Crystal record: NiIr3Si8 (Pm-3m)

This crystal was built from NiSi2 (Fm-3m) by replacing 75% of the Ni by Ir in an ordered pattern.

r2SCAN: meta-GGA DFT (VASP), gave the structure
PET-OMAD-S: machine-learned potential, relaxed for itself

Computing times, on virtual CPUs of a shared Intel Xeon server
Method | k-points | One run
r2SCAN (VASP) | 6×6×6 | 4.6 min on 1 CPU
PET-OMAD-S | n/a | under 1 s on 1 CPU
One run is the wall time to compute the 12-atom cell from scratch, at fixed geometry with those k-points, plus any analysis of its bands, orbitals and charges, which differs between methods.

The properties listed below are for a state with no moment on Ni. The thermal expansion is from quasi-harmonic theory to first order, for the perfect crystal. Against 74 measured crystals, r2SCAN's mean coefficient was typically 10% off, and one time in ten 30% or more. PBEsol's was no worse, at 9% and 21%. The phonons were computed in supercells, with k-meshes of their own and a smearing of 0.3 eV. The learned potential's expansion is only a rough guide: typically 10% off PBEsol's, and at times a third or more. A metal's electrons add a small part, which the learned potential leaves out. The heat capacity is that of harmonic phonons and any free electrons at the static lattice, with the work of expansion. Against 65 measured crystals, the heat capacity in r2SCAN or PBEsol was typically 1.5% off, and one time in ten 5% or more.

data_NiIr3Si8
_symmetry_space_group_name_H-M 'Pm-3m'
_symmetry_Int_Tables_number 221
_cell_length_a 5.604
_cell_length_b 5.604
_cell_length_c 5.604
_cell_angle_alpha 90
_cell_angle_beta 90
_cell_angle_gamma 90
loop_
_atom_site_label
_atom_site_fract_x
_atom_site_fract_y
_atom_site_fract_z
Si1 0.2598 0.2598 0.2598
Ir1 0 0 0.5
Ni1 0.5 0.5 0.5

At 0 K, r2SCAN finds no imaginary vibration at the zone centre. Its r2SCAN energy of mixing from NiSi2 and IrSi2 in the Fm-3m structure is −21 meV/atom.

Property | Method and value
Formation energy (eV/atom) | r2SCAN gives −0.512
Volume per atom (Å³) | r2SCAN gives 14.66, PET-OMAD-S gives 14.64
Mean linear thermal expansion coefficient at 300 K (10⁻⁶/K) | r2SCAN gives 7.29, PET-OMAD-S gives 7.88
Heat capacity at constant pressure at 300 K (J/(K·mol of atoms)) | r2SCAN gives 22.1, PET-OMAD-S gives 22.0

It has no band gap in r2SCAN. OptPBE-vdW in the program VASP disagrees on the formation energy, giving −0.381 eV/atom.